Crystal record: HfV2SnS8 (P2/m)

This crystal was built from TiV2SnS8 (P2/m; itself made from SnS2 by substitution) by replacing Ti by Hf.

The geometry is from rVV10 (our DFT code, 420 eV cutoff) under symmetry constraints. Values from r2SCAN+D3(BJ) (our DFT code) follow a separate relaxation.

Computing times, on virtual CPUs of a shared AMD EPYC server
Method | k-points | One run
rVV10 (our DFT code) | 5×9×3 | 95 s on 1 CPU
r2SCAN+D3(BJ) (our DFT code) | 5×9×3 | 2 min on 1 CPU
HISS (our DFT code) | 3×5×2 | 3.6 min on 2 CPUs
HSE06+D3(BJ) (our DFT code) | 5×9×3 | 2.1 min on 8 CPUs
PBEsol+DMFT (w2dynamics) | 10×6×4 | not given
One run is the wall time to compute the 12-atom cell from scratch, at fixed geometry with those k-points, plus any analysis of its bands, orbitals and charges, which differs between methods. DMFT's k-points and times are for primitive cells, which can have fewer atoms, and one run covers its bands and all the iterations of its loop.

The formation energy's elemental references include the S8 molecule. Bulk HfV2SnS8 was computed with parallel spins. At its relaxed geometry under rVV10, the lower of two antiparallel starts ends about 40 meV per magnetic atom higher, and no other order was tried. The geometry comes from the rVV10 functional, which tends to make lattice constants too large, by up to about 3%.

The crystal is monoclinic (P2/m). Its primitive cell in JSON:
{"lattice_angstrom": [[6.227, 0.0, 0.0159], [0.0, 3.5079, 0.0], [0.0338, 0.0, 11.3367]], "species": ["S", "S", "S", "S", "S", "S", "S", "S", "Hf", "V", "V", "Sn"], "fractional": [[0.1958, 0.5, 0.1288], [0.3493, 0.0, 0.3775], [0.1796, 0.5, 0.6285], [0.3526, 0.0, 0.8764], [0.6474, 0.0, 0.1236], [0.8204, 0.5, 0.3715], [0.6507, 0.0, 0.6225], [0.8042, 0.5, 0.8712], [0.0, 0.0, 0.5], [0.5, 0.5, 0.0], [0.5, 0.5, 0.5], [0.0, 0.0, 0.0]]}

At 0 K, rVV10 finds it unstable, with imaginary vibration at the zone centre (down to 120i cm⁻¹).

Formation energy (eV/atom): rVV10 gives −0.959, r2SCAN+D3(BJ) gives −1.089
Spin moment per atom (μB): rVV10 gives 0.15, r2SCAN+D3(BJ) gives 0.17
Volume per atom (Å³): rVV10 gives 20.64, r2SCAN+D3(BJ) gives 20.18
Bulk modulus (GPa): rVV10 gives 42

It has no band gap in rVV10, and the states at the Fermi level are mainly V d and S p. BEEF-vdW in the program VASP disagrees on the volume per atom, giving 22.24 Å³. Dynamical mean-field theory (PBEsol+DMFT in w2dynamics; U = 4.9 eV and J = 0.64 eV on V d; a static U of 3 eV on S p) describes the paramagnet at 600 K. Such results depend on U and J, and some true Mott insulators stay metals. The paramagnet is a metal whose quasiparticles are damped, so its mass enhancement is rough. It has a mass enhancement of 1.8 and unscreened d moments of up to 1.1 μB.